Relaxed structures: Hf2Co3Si4

Films of Hf2Co3Si4 with (001) faces were cut to different thicknesses. Each has the bulk's composition, and bare surfaces. Indices refer to the conventional cell of the ordered crystal (P21/c). The in-plane lattice was held at the bulk's, and all atoms relaxed.

Hf2Co3Si4 (P21/c), relaxed in PBEsol:
{"group": "P2_1/c", "cell": {"a": 7.18, "b": 6.673, "c": 5.141, "beta": 109.33}, "sites": [["Co", "2a", 0, 0, 0], ["Co", "4e", 0.4637, 0.225, 0.489], ["Hf", "4e", 0.208, 0.6011, 0.095], ["Si", "4e", 0.1257, 0.2484, 0.3098], ["Si", "4e", 0.3627, 0.5189, 0.654]]}

The (001) surface of Hf2Co3Si4 (P21/c), 4.8 Å film, relaxed in r2SCAN:
18
Lattice="7.1996 0 0 0 6.681 0 0 0 17.1975" pbc="T T F"
Si 6.581 1.691 6.563
Si 2.886 0.106 6.693
Hf 3.985 2.584 7.099
Co 1.55 1.934 7.387
Co 2.115 4.803 7.449
Co 5.303 0.027 7.492
Hf 6.909 3.992 7.842
Si 0.557 6.571 7.891
Si 4.149 5.017 8.239
Si 5.73 1.676 8.959
Si 2.122 3.23 9.307
Hf 2.97 0.651 9.356
Co 0.564 1.463 9.748
Co 4.575 3.368 9.706
Co 1.129 5.274 9.81
Hf 5.894 5.925 10.098
Si 6.993 3.446 10.505
Si 3.298 5.031 10.634

The (001) surface of Hf2Co3Si4 (P21/c), 4.8 Å film, relaxed in PBEsol:
18
Lattice="7.1791 0 0 0 6.672 0 0 0 17.1975" pbc="T T F"
Si 6.57 1.69 6.566
Si 2.892 0.106 6.693
Hf 3.978 2.583 7.107
Co 1.549 1.934 7.388
Co 5.28 0.029 7.476
Co 2.096 4.791 7.459
Hf 6.875 3.991 7.846
Si 0.554 6.561 7.901
Si 4.141 5.002 8.238
Si 5.709 1.666 8.96
Si 2.118 3.225 9.296
Hf 2.976 0.655 9.351
Co 0.575 1.455 9.739
Co 4.57 3.365 9.722
Co 1.122 5.27 9.809
Hf 5.873 5.919 10.091
Si 6.958 3.442 10.505
Si 3.28 5.026 10.631

The (001) surface of Hf2Co3Si4 (P21/c), 7.2 Å film, relaxed in r2SCAN:
27
Lattice="7.1996 0 0 0 6.681 0 0 0 19.594" pbc="T T F"
Si 6.582 1.71 6.534
Si 2.886 0.139 6.674
Hf 3.999 2.605 7.004
Co 1.498 1.935 7.332
Co 5.259 0.059 7.396
Co 2.087 4.86 7.436
Hf 6.847 3.991 7.907
Si 0.545 6.575 7.89
Si 4.172 5.007 8.245
Si 5.709 1.646 8.927
Si 2.186 3.242 9.032
Hf 3.095 0.672 9.356
Co 0.634 1.46 9.754
Co 4.487 3.341 9.797
Co 1.141 5.221 9.84
Hf 5.88 6.009 10.238
Si 6.789 3.439 10.562
Si 3.265 5.035 10.667
Si 4.802 1.674 11.349
Si 1.23 0.106 11.704
Hf 2.127 2.69 11.687
Co 6.887 1.821 12.158
Co 3.715 6.622 12.198
Co 0.277 4.746 12.262
Hf 4.976 4.076 12.59
Si 6.088 6.542 12.92
Si 2.393 4.971 13.06

The (001) surface of Hf2Co3Si4 (P21/c), 7.2 Å film, relaxed in PBEsol:
27
Lattice="7.1791 0 0 0 6.672 0 0 0 19.594" pbc="T T F"
Si 6.563 1.705 6.532
Si 2.888 0.14 6.686
Hf 3.985 2.603 7.017
Co 1.491 1.931 7.338
Co 5.249 0.05 7.392
Co 2.07 4.851 7.449
Hf 6.815 3.984 7.905
Si 0.535 6.562 7.909
Si 4.163 4.997 8.247
Si 5.69 1.64 8.922
Si 2.169 3.232 9.043
Hf 3.09 0.674 9.361
Co 0.633 1.452 9.756
Co 4.474 3.336 9.797
Co 1.136 5.22 9.838
Hf 5.859 5.998 10.233
Si 6.78 3.44 10.551
Si 3.259 5.032 10.672
Si 4.786 1.675 11.347
Si 1.235 0.11 11.685
Hf 2.134 2.688 11.689
Co 6.879 1.821 12.145
Co 3.7 6.622 12.202
Co 0.279 4.741 12.256
Hf 4.964 4.069 12.578
Si 6.061 6.532 12.908
Si 2.386 4.967 13.062

The (001) surface of Hf2Co3Si4 (P21/c), 9.6 Å film, relaxed in r2SCAN:
36
Lattice="7.1996 0 0 0 6.681 0 0 0 21.9906" pbc="T T F"
Si 6.558 1.701 6.5
Si 2.852 0.131 6.66
Hf 3.969 2.602 6.992
Co 1.474 1.936 7.305
Co 5.246 0.04 7.355
Co 2.059 4.855 7.439
Hf 6.815 3.986 7.882
Si 0.511 6.572 7.862
Si 4.156 5.003 8.233
Si 5.689 1.623 8.891
Si 2.152 3.221 9.037
Hf 3.096 0.666 9.34
Co 0.596 1.487 9.712
Co 4.475 3.326 9.756
Co 1.096 5.187 9.81
Hf 5.823 5.995 10.255
Si 6.808 3.45 10.554
Si 3.237 5.007 10.686
Si 4.833 1.666 11.305
Si 1.262 0.109 11.436
Hf 2.248 2.655 11.735
Co 6.974 1.846 12.181
Co 3.596 6.666 12.234
Co 0.275 4.828 12.279
Hf 4.974 4.006 12.651
Si 5.919 6.562 12.953
Si 2.382 4.963 13.1
Si 3.914 1.663 13.758
Hf 1.255 0.645 14.109
Si 0.359 3.232 14.128
Co 6.011 1.515 14.552
Co 2.824 3.381 14.636
Co 6.596 5.277 14.685
Hf 4.101 5.942 14.998
Si 5.218 3.472 15.33
Si 1.512 5.042 15.49

The (001) surface of Hf2Co3Si4 (P21/c), 9.6 Å film, relaxed in PBEsol:
36
Lattice="7.1791 0 0 0 6.672 0 0 0 21.9906" pbc="T T F"
Si 6.541 1.696 6.501
Si 2.856 0.132 6.673
Hf 3.958 2.602 7.009
Co 1.471 1.931 7.314
Co 5.235 0.035 7.357
Co 2.043 4.847 7.456
Hf 6.786 3.978 7.885
Si 0.501 6.561 7.888
Si 4.146 4.997 8.237
Si 5.669 1.619 8.891
Si 2.139 3.213 9.049
Hf 3.089 0.666 9.346
Co 0.596 1.487 9.715
Co 4.461 3.323 9.757
Co 1.092 5.185 9.814
Hf 5.8 5.989 10.253
Si 6.792 3.452 10.553
Si 3.232 5.002 10.691
Si 4.815 1.666 11.3
Si 1.255 0.116 11.438
Hf 2.247 2.653 11.737
Co 6.956 1.849 12.176
Co 3.586 6.659 12.234
Co 0.272 4.823 12.276
Hf 4.958 4.002 12.644
Si 5.908 6.549 12.942
Si 2.378 4.955 13.1
Si 3.901 1.661 13.753
Hf 1.261 0.642 14.106
Si 0.367 3.225 14.102
Co 6.005 1.511 14.535
Co 2.813 3.371 14.634
Co 6.577 5.267 14.676
Hf 4.089 5.938 14.982
Si 5.191 3.468 15.318
Si 1.506 5.032 15.49
